Relaxed structures: Sr3ZnIn

Films of Sr3ZnIn with (001) faces were cut to different thicknesses. Each has the bulk's composition, and bare surfaces. Indices refer to the conventional cell of the ordered crystal (Cmcm). On the tetragonal axes of the simpler crystal in which Zn and In aren't told apart, (001) is of the type {110}. The in-plane lattice was held at the bulk's, and all atoms relaxed.

The (001) surface of Sr3ZnIn (Cmcm), 5.6 Å film, relaxed in r2SCAN:
10
Lattice="11.4727 0.0337 0 -1.4442 5.5388 0 0 0 15.8191" pbc="T T F"
Sr 0.819 3.171 6.369
Sr 4.664 4.174 6.443
Sr 8.525 5.18 6.479
In 3.375 0.88 6.634
Zn 7.425 1.936 6.858
Zn 2.604 3.637 8.961
In 6.653 4.692 9.185
Sr 1.504 0.392 9.34
Sr 5.365 1.399 9.376
Sr 9.21 2.401 9.45

The (001) surface of Sr3ZnIn (Cmcm), 5.6 Å film, relaxed in PBEsol:
10
Lattice="11.1866 -0.0001 0 -1.4242 5.4623 0 0 0 15.8191" pbc="T T F"
Sr 0.749 3.112 6.381
Sr 4.543 4.101 6.43
Sr 8.324 5.087 6.496
In 3.285 0.856 6.668
Zn 7.23 1.885 6.917
Zn 2.533 3.577 8.902
In 6.477 4.606 9.151
Sr 1.439 0.375 9.323
Sr 5.22 1.361 9.389
Sr 9.013 2.35 9.438

The (001) surface of Sr3ZnIn (Cmcm), 8.5 Å film, relaxed in r2SCAN:
15
Lattice="11.4727 0.0337 0 -1.4442 5.5388 0 0 0 18.6381" pbc="T T F"
Sr 0.942 3.203 6.431
In 3.453 0.9 6.464
Sr 4.634 4.166 6.486
Sr 8.446 5.16 6.467
Zn 7.293 1.901 6.714
Sr 1.6 0.417 9.319
Sr 5.291 1.38 9.319
Sr 9.175 2.392 9.319
Zn 2.674 3.655 9.319
In 6.602 4.679 9.319
Zn 7.293 1.901 11.924
In 3.453 0.9 12.174
Sr 0.942 3.203 12.208
Sr 4.634 4.166 12.153
Sr 8.446 5.16 12.171

The (001) surface of Sr3ZnIn (Cmcm), 11.3 Å film, relaxed in r2SCAN:
20
Lattice="11.4727 0.0337 0 -1.4442 5.5388 0 0 0 21.4572" pbc="T T F"
Sr 0.909 3.195 6.378
Sr 4.653 4.171 6.435
Sr 8.48 5.169 6.429
In 3.434 0.895 6.512
Zn 7.334 1.912 6.746
Zn 2.654 3.65 9.119
In 6.628 4.686 9.156
Sr 1.615 0.421 9.305
Sr 5.335 1.391 9.367
Sr 9.121 2.378 9.368
Sr 0.908 3.194 12.089
Sr 4.693 4.181 12.09
Sr 8.414 5.151 12.152
In 3.401 0.887 12.301
Zn 7.374 1.923 12.338
Zn 2.694 3.66 14.711
In 6.595 4.677 14.945
Sr 1.549 0.404 15.029
Sr 5.376 1.402 15.022
Sr 9.119 2.378 15.079

The (001) surface of Sr3ZnIn (Cmcm), 11.3 Å film, relaxed in PBEsol:
20
Lattice="11.1866 -0.0001 0 -1.4242 5.4623 0 0 0 21.4572" pbc="T T F"
Sr 0.849 3.138 6.455
Sr 4.531 4.098 6.482
Sr 8.266 5.072 6.467
In 3.342 0.871 6.579
Zn 7.124 1.857 6.816
Zn 2.587 3.591 9.162
In 6.464 4.602 9.19
Sr 1.535 0.4 9.326
Sr 5.201 1.356 9.395
Sr 8.921 2.326 9.38
Sr 0.841 3.136 12.078
Sr 4.561 4.106 12.062
Sr 8.227 5.062 12.131
In 3.299 0.86 12.268
Zn 7.175 1.871 12.295
Zn 2.639 3.605 14.641
In 6.42 4.591 14.878
Sr 1.497 0.39 14.991
Sr 5.232 1.364 14.976
Sr 8.913 2.324 15.002
